Relaxed structures: In3BiTe2

In In3BiTe2, one In atom in 15 (next to 4 Bi and 2 Te) was replaced by Fe, Ga or Sn. All runs used one cell of 30 atoms, in which the atoms and the lattice relaxed.

In3BiTe2 (I4/mmm), relaxed in PBEsol (VASP):
{"group": "I4/mmm", "cell": {"a": 4.375, "c": 18.445}, "sites": [["Bi", "2a", 0, 0, 0], ["In", "2b", 0, 0, 0.5], ["In", "4e", 0, 0, 0.1666], ["Te", "4e", 0, 0, 0.33]]}

Fe substituting for In (next to 4 Bi and 2 Te) in In3BiTe2 (I4/mmm), 1 in 15, spin-polarized, relaxed in r2SCAN (VASP):
{"group": "I4/m", "cell": {"a": 9.834, "c": 18.552}, "sites": [["Bi", "2b", 0, 0, 0.5], ["Bi", "8h", 0.0912, 0.2759, 0], ["Fe", "2a", 0, 0, 0], ["In", "4e", 0, 0, 0.3308], ["In", "8h", 0.0902, 0.304, 0.5], ["In", "16i", 0.0987, 0.3006, 0.1655], ["Te", "4e", 0, 0, 0.1561], ["Te", "16i", 0.0987, 0.2987, 0.3284]]}

Fe substituting for In (next to 4 Bi and 2 Te) in In3BiTe2 (I4/mmm), 1 in 15, spin-polarized, relaxed in PBEsol (VASP):
{"group": "I4/m", "cell": {"a": 9.707, "c": 18.373}, "sites": [["Bi", "2b", 0, 0, 0.5], ["Bi", "8h", 0.0919, 0.2619, 0], ["Fe", "2a", 0, 0, 0], ["In", "4e", 0, 0, 0.3323], ["In", "8h", 0.0846, 0.3071, 0.5], ["In", "16i", 0.0976, 0.3002, 0.1653], ["Te", "4e", 0, 0, 0.1423], ["Te", "16i", 0.0976, 0.2988, 0.328]]}

Ga substituting for In (next to 4 Bi and 2 Te) in In3BiTe2 (I4/mmm), 1 in 15, relaxed in r2SCAN (VASP):
{"group": "I4/m", "cell": {"a": 9.856, "c": 18.596}, "sites": [["Bi", "2b", 0, 0, 0.5], ["Bi", "8h", 0.0992, 0.291, 0], ["Ga", "2a", 0, 0, 0], ["In", "4e", 0, 0, 0.3323], ["In", "8h", 0.0951, 0.3031, 0.5], ["In", "16i", 0.0995, 0.2995, 0.1661], ["Te", "4e", 0, 0, 0.1673], ["Te", "16i", 0.0991, 0.2998, 0.3291]]}

Ga substituting for In (next to 4 Bi and 2 Te) in In3BiTe2 (I4/mmm), 1 in 15, relaxed in PBEsol (VASP):
{"group": "I4/m", "cell": {"a": 9.743, "c": 18.413}, "sites": [["Bi", "2b", 0, 0, 0.5], ["Bi", "8h", 0.0996, 0.289, 0], ["Ga", "2a", 0, 0, 0], ["In", "4e", 0, 0, 0.3319], ["In", "8h", 0.0938, 0.304, 0.5], ["In", "16i", 0.0994, 0.2997, 0.1663], ["Te", "4e", 0, 0, 0.1661], ["Te", "16i", 0.0991, 0.2998, 0.3297]]}

Sn substituting for In (next to 4 Bi and 2 Te) in In3BiTe2 (I4/mmm), 1 in 15, relaxed in r2SCAN (VASP):
{"group": "I4/m", "cell": {"a": 9.916, "c": 18.619}, "sites": [["Bi", "2b", 0, 0, 0.5], ["Bi", "8h", 0.0993, 0.3031, 0], ["In", "4e", 0, 0, 0.3335], ["In", "8h", 0.1031, 0.2981, 0.5], ["In", "16i", 0.1, 0.3001, 0.1665], ["Sn", "2a", 0, 0, 0], ["Te", "4e", 0, 0, 0.1689], ["Te", "16i", 0.0998, 0.3002, 0.3292]]}

Sn substituting for In (next to 4 Bi and 2 Te) in In3BiTe2 (I4/mmm), 1 in 15, relaxed in PBEsol (VASP):
{"group": "I4/m", "cell": {"a": 9.794, "c": 18.455}, "sites": [["Bi", "2b", 0, 0, 0.5], ["Bi", "8h", 0.0991, 0.3037, 0], ["In", "4e", 0, 0, 0.3334], ["In", "8h", 0.1033, 0.298, 0.5], ["In", "16i", 0.1, 0.3001, 0.1667], ["Sn", "2a", 0, 0, 0], ["Te", "4e", 0, 0, 0.1686], ["Te", "16i", 0.0999, 0.3002, 0.3299]]}
